Relaxed structures: Ge2Sb2Te5

A uniaxial stress strained Ge2Sb2Te5 along [1-100]. Positive strain is tensile. Indices refer to the conventional cell of the ordered crystal (P-3m1). The atoms and the rest of the lattice relaxed, so that the only stress is the imposed one.

Ge2Sb2Te5 (P-3m1), +2% uniaxial strain along [1-100], relaxed in rev-vdW-DF2 (Quantum ESPRESSO):
{"group": "C2/m", "cell": {"a": 7.558, "b": 4.262, "c": 16.979, "beta": 90.6}, "sites": [["Ge", "4i", 0.1665, 0.5, 0.8995], ["Sb", "4i", 0.0001, 0, 0.6828], ["Te", "2a", 0, 0, 0], ["Te", "4i", 0.1663, 0.5, 0.5818], ["Te", "4i", 0.1673, 0.5, 0.1986]]}

Ge2Sb2Te5 (P-3m1), +2% uniaxial strain along [1-100], other dimensions held, relaxed in rev-vdW-DF2 (Quantum ESPRESSO):
{"group": "C2/m", "cell": {"a": 7.558, "b": 4.278, "c": 17.12, "beta": 90.0}, "sites": [["Ge", "4i", 0.1679, 0.5, 0.1003], ["Sb", "4i", 0.0042, 0, 0.3159], ["Te", "2a", 0, 0, 0], ["Te", "4i", 0.1651, 0.5, 0.8021], ["Te", "4i", 0.1715, 0.5, 0.416]]}
